Computed properties of ZrSc3N4 (Pm-3m)

ZrSc3N4 was modelled from HfN (Fm-3m) by replacing 75% of the Hf by Sc in an ordered pattern, then replacing Hf by Zr.

Method
Structure relaxed by PBEsol in a DFT program. Relaxed separately: the machine-learned potential PET-OMAD-S and r2SCAN.

Computing times, on virtual CPUs of a shared Intel Xeon (Granite Rapids) server
Method | k-points | One run
PBEsol | 8×8×8 | 20 s on 1 CPU
r2SCAN | 8×8×8 | 25 s on 1 CPU
PET-OMAD-S | n/a | under 1 s on 1 CPU
One run is the wall time to compute the 8-atom cell from scratch, at fixed geometry with those k-points, plus any analysis of its bands, orbitals and charges, which differs between methods.

The density of states is a broadened average over interpolated bands, and can be 20% or more from the value at the Fermi level itself.

Structure
The crystal is cubic, Pm-3m (No. 221), with a = 4.484 Å. Its sites are N 3c (0, 1/2, 1/2), 1a (0, 0, 0); Sc 3d (0, 0, 1/2); Zr 1b (1/2, 1/2, 1/2).

Stability
At 0 K, PBEsol finds no imaginary vibration at the zone centre.

Properties
Property | Method and value
Formation energy (eV/atom) | PBEsol gives −2.089, PET-OMAD-S gives −2.111, r2SCAN gives −2.182
Volume per atom (Å³) | PBEsol gives 11.27, PET-OMAD-S gives 11.26, r2SCAN gives 11.51
Bulk modulus (GPa) | PBEsol gives 232, PET-OMAD-S gives 207, r2SCAN gives 229
Density of states at E_F (states/eV per atom) | PBEsol gives 0.14, r2SCAN gives 0.14
Shear modulus (GPa) | PBEsol gives 178, PET-OMAD-S gives 173, r2SCAN gives 178
Highest phonon at Γ (cm⁻¹) | PBEsol gives 531, PET-OMAD-S gives 537, r2SCAN gives 542

It has no band gap in PBEsol, and the states at the Fermi level are mainly Sc d, Zr d and N p.